Relaxed structures: NbWS2Te2

A uniaxial stress strained NbWS2Te2 along [11-20]. Positive strain is tensile. The atoms and the rest of the lattice relaxed, so that the only stress is the imposed one.

NbWS2Te2 (P3m1), -3% uniaxial strain along [11-20], relaxed in PBE+D3(BJ) (GPAW):
{"group": "Cm", "cell": {"a": 5.906, "b": 3.282, "c": 12.948, "beta": 90.65}, "sites": [["Nb", "2a", 0.173, 0.5, 0.7771], ["S", "2a", 0.1548, 0.5, 0.1115], ["S", "2a", 0.3426, 0, 0.8915], ["Te", "2a", 0.1614, 0.5, 0.3728], ["Te", "2a", 0.3411, 0, 0.6219], ["W", "2a", 0.327, 0, 0.2251]]}

NbWS2Te2 (P3m1), -1.5% uniaxial strain along [11-20], relaxed in PBE+D3(BJ) (GPAW):
{"group": "Cm", "cell": {"a": 5.882, "b": 3.333, "c": 12.9, "beta": 90.16}, "sites": [["Nb", "2a", 0.1681, 0.5, 0.7769], ["S", "2a", 0.1632, 0.5, 0.1116], ["S", "2a", 0.3357, 0, 0.8909], ["Te", "2a", 0.165, 0.5, 0.3728], ["Te", "2a", 0.336, 0, 0.6227], ["W", "2a", 0.3319, 0, 0.2251]]}

NbWS2Te2 (P3m1), +1.5% uniaxial strain along [11-20], relaxed in PBE+D3(BJ) (GPAW):
{"group": "Cm", "cell": {"a": 5.848, "b": 3.435, "c": 12.83, "beta": 90.07}, "sites": [["Nb", "2a", 0.3339, 0, 0.7768], ["S", "2a", 0.1683, 0.5, 0.8898], ["S", "2a", 0.3312, 0, 0.1125], ["Te", "2a", 0.1685, 0.5, 0.623], ["Te", "2a", 0.332, 0, 0.3726], ["W", "2a", 0.1661, 0.5, 0.2253]]}

NbWS2Te2 (P3m1), +3% uniaxial strain along [11-20], relaxed in PBE+D3(BJ) (GPAW):
{"group": "Cm", "cell": {"a": 5.83, "b": 3.485, "c": 12.79, "beta": 90.09}, "sites": [["Nb", "2a", 0.3344, 0, 0.7769], ["S", "2a", 0.1704, 0.5, 0.8895], ["S", "2a", 0.3292, 0, 0.1128], ["Te", "2a", 0.1703, 0.5, 0.6233], ["Te", "2a", 0.3302, 0, 0.3723], ["W", "2a", 0.1655, 0.5, 0.2252]]}

NbWS2Te2 (P3m1), +3% uniaxial strain along [11-20], other dimensions held, relaxed in PBE+D3(BJ) (GPAW):
{"group": "Cm", "cell": {"a": 5.861, "b": 3.485, "c": 12.87, "beta": 90.0}, "sites": [["Nb", "2a", 0.3342, 0, 0.777], ["S", "2a", 0.1694, 0.5, 0.8886], ["S", "2a", 0.3302, 0, 0.1136], ["Te", "2a", 0.1701, 0.5, 0.6244], ["Te", "2a", 0.3304, 0, 0.3712], ["W", "2a", 0.1658, 0.5, 0.2252]]}
